Sc3Au2Zn2Sn2 (Cm)

Sc3Au2Zn2Sn2 was built from Sc3Au2Ga4 (C2/m) by replacing Ga by Zn, then replacing 50% of the Zn by Al in an ordered pattern, then replacing Al by Sn.

The geometry is from r2SCAN (500 eV cutoff) under symmetry constraints. Values from the hybrid HSE06 and PBEsol follow a separate relaxation.

Computing times, on virtual CPUs of a shared AMD EPYC server
Method | k-points | One run
r2SCAN | 8×8×4 | 2.1 min on 1 CPU
PBEsol | 8×8×4 | 91 s on 1 CPU
r2SCAN+SOC | 8×8×4 | 2.6 min on 2 CPUs
HSE06 | 8×8×4 | 73 s on 8 CPUs
One run is the wall time to compute the 9-atom cell from scratch, at fixed geometry with those k-points, plus any analysis of its bands, orbitals and charges, which differs between methods.

HSE06 tends to make a metal's bands too wide and its moments too large, so a GGA is often nearer to measurement. The density of states is a broadened average over interpolated bands, and can be 20% or more from the value at the Fermi level itself.

The crystal is monoclinic (Cm). Its primitive cell in POSCAR format:
Sc3Au2Zn2Sn2
1.0
5.1074 -2.2662 -0.1069
5.1074 2.2662 -0.1069
-3.7974 0 7.7305
Sc Sn Zn Au
3 2 2 2
Direct
0.0024 0.0024 0.9949
0.3307 0.3307 0.3407
0.6663 0.6663 0.6694
0.0522 0.0522 0.3952
0.2726 0.2726 0.9396
0.9627 0.9627 0.6435
0.7534 0.7534 0.0919
0.3722 0.3722 0.6893
0.5875 0.5875 0.2355

At 0 K, PBEsol finds no imaginary vibration at the zone centre, though the machine-learned potential SevenNet-0 finds a vibration that is very soft or unstable.

Property | Method and value
Formation energy (eV/atom) | r2SCAN gives −0.630, HSE06 gives −0.624, PBEsol gives −0.623
Volume per atom (Å³) | r2SCAN gives 19.68, HSE06 gives 19.80, PBEsol gives 19.12
Bulk modulus (GPa) | r2SCAN gives 92, PBEsol gives 94
Density of states at E_F (states/eV per atom) | r2SCAN gives 0.50, HSE06 gives 0.41, PBEsol gives 0.57
Shear modulus (GPa) | r2SCAN gives 43, PBEsol gives 44

It has no band gap in r2SCAN, and the states at the Fermi level are mainly Sc d. It has none in HSE06 either. The machine-learned potential SevenNet-0 disagrees on the shear modulus, giving 18 GPa.